In3Ga3P2As2Sb2 (Pmn21)

In3Ga3P2As2Sb2 was modelled from Al3PAsSb (Imm2; itself made from AlAs by substitution) by replacing Al by In, then making a 2 + 2 superlattice of In and Ga (010) planes ({100} on the underlying tetragonal axes).

How was it computed?
Our DFT code relaxed the cell in r2SCAN, with our DFT code's soft PAW datasets, plane waves to 500 eV, Gaussian smearing of 0.02 eV. A copy was also relaxed with PBEsol (our DFT code).

Computing times, on virtual CPUs of a shared Intel Xeon (Granite Rapids) server
Method | k-points | One run
r2SCAN (our DFT code) | 5×3×1 | 2.7 min on 4 CPUs
r2SCAN (VASP) | 5×3×1 | not given
PBEsol (our DFT code) | 5×3×1 | 4.4 min on 2 CPUs
r2SCAN+D3(BJ) (our DFT code) | 5×3×1 | 91 s on 2 CPUs
One run is the wall time to compute the 24-atom cell from scratch, at fixed geometry with those k-points, plus any analysis of its bands, orbitals and charges, which differs between methods.

The formation energy's elemental references include orthorhombic P.

Where are the atoms?
data_In3Ga3P2As2Sb2
_symmetry_space_group_name_H-M 'Pmn21'
_symmetry_Int_Tables_number 31
_cell_length_a 4.22
_cell_length_b 8.463
_cell_length_c 17.858
_cell_angle_alpha 90
_cell_angle_beta 90
_cell_angle_gamma 90
loop_
_atom_site_label
_atom_site_fract_x
_atom_site_fract_y
_atom_site_fract_z
Ga1 0 0.6156 0.0032
In1 0 0.1345 0.0031
Ga2 0 0.615 0.3395
In2 0 0.1359 0.3428
Ga3 0 0.6189 0.6542
In3 0 0.1321 0.6553
P1 0 0.3896 0.5743
P2 0 0.8619 0.5846
As1 0 0.3889 0.9158
As2 0 0.8618 0.9301
Sb1 0 0.385 0.2416
Sb2 0 0.866 0.2555

What is known of its stability?
At 0 K, the machine-learned potential PET-MAD-S 1.6+D3(BJ) finds no imaginary vibration in a supercell of 48 atoms.

What does the calculation predict?
Band gap (eV): r2SCAN gives 0.23, PBEsol gives 0.00
Formation energy (eV/atom): r2SCAN gives −0.308, PBEsol gives −0.164
Volume per atom (Å³): r2SCAN gives 26.57, PBEsol gives 26.33

The r2SCAN gap is so narrow that the bands may be crossed or inverted.